Trigonal Co7Pd2Ni5 from first principles

The starting structure is that of Co (P6_3/mmc), with 1/7 of the Co replaced by Pd and 5/14 of the Co replaced by Ni in one ordered arrangement.

Method
Our DFT code relaxed the cell in PBEsol, with our DFT code's soft PAW datasets, plane waves to 420 eV, Gaussian smearing of 0.1 eV. A copy was also relaxed with the machine-learned potential PET-OMat-S.

Computing times, on virtual CPUs of a shared AMD EPYC server
Method | k-points | One run
PBEsol (our DFT code) | 15×15×1 | 2.2 min on 1 CPU
r2SCAN (VASP) | 15×15×1 | not given
OFR2 (VASP) | 15×15×1 | not given
HSE12s (our DFT code) | 14×14×1 | 3.6 min on 16 CPUs
HSE06 (our DFT code) | 14×14×1 | 3.9 min on 16 CPUs
PET-OMat-S | n/a | under 1 s on 1 CPU
One run is the wall time to compute the 14-atom cell from scratch, at fixed geometry with those k-points, plus any analysis of its bands, orbitals and charges, which differs between methods.

The density of states is a broadened average over interpolated bands, and can be 20% or more from the value at the Fermi level itself. The spins were started parallel, and another order may lie lower. A review of the runs doubts the density of states and formation energy from HSE06 (our DFT code) and HSE12s (our DFT code), as the run may have ended in a false, metastable or unconverged electronic or spin state.

Structure
The crystal is trigonal, P3m1 (No. 156), with a = 2.520 Å, c = 28.330 Å. Its sites are Co 1b (1/3, 2/3, 0.3971), 1a (0, 0, 0.4656), 1b (1/3, 2/3, 0.5350), 1a (0, 0, 0.6039), 1b (1/3, 2/3, 0.6727), 1a (0, 0, 0.7423), 1b (1/3, 2/3, 0.8102); Ni 1a (0, 0, 0.0338), 1a (0, 0, 0.1892), 1b (1/3, 2/3, 0.2581), 1a (0, 0, 0.3282), 1b (1/3, 2/3, 0.9653); Pd 1b (1/3, 2/3, 0.1115), 1a (0, 0, 0.8873).

Stability
At 0 K, PBEsol finds no imaginary vibration at the zone centre. In PBEsol it is unstable against its elements.

Properties
Property | Method and value
Formation energy (eV/atom) | PBEsol gives 0.068, PET-OMat-S gives 0.058
Bulk modulus (GPa) | PBEsol gives 229, PET-OMat-S gives 184
Density of states within 0.4 eV of E_F (states/eV per atom) | PBEsol gives 1.23
Shear modulus (GPa) | PBEsol gives 95, PET-OMat-S gives 77

The hybrid HSE12s in our DFT code disagrees on the density of states within 0.4 eV of E_F, giving 0.30 states/eV per atom. The hybrid HSE06 in our DFT code disagrees on the density of states within 0.4 eV of E_F, giving 0.34 states/eV per atom. Local-orbital PBEsol in the program CP2K has no result, as it didn't converge within the allowed steps.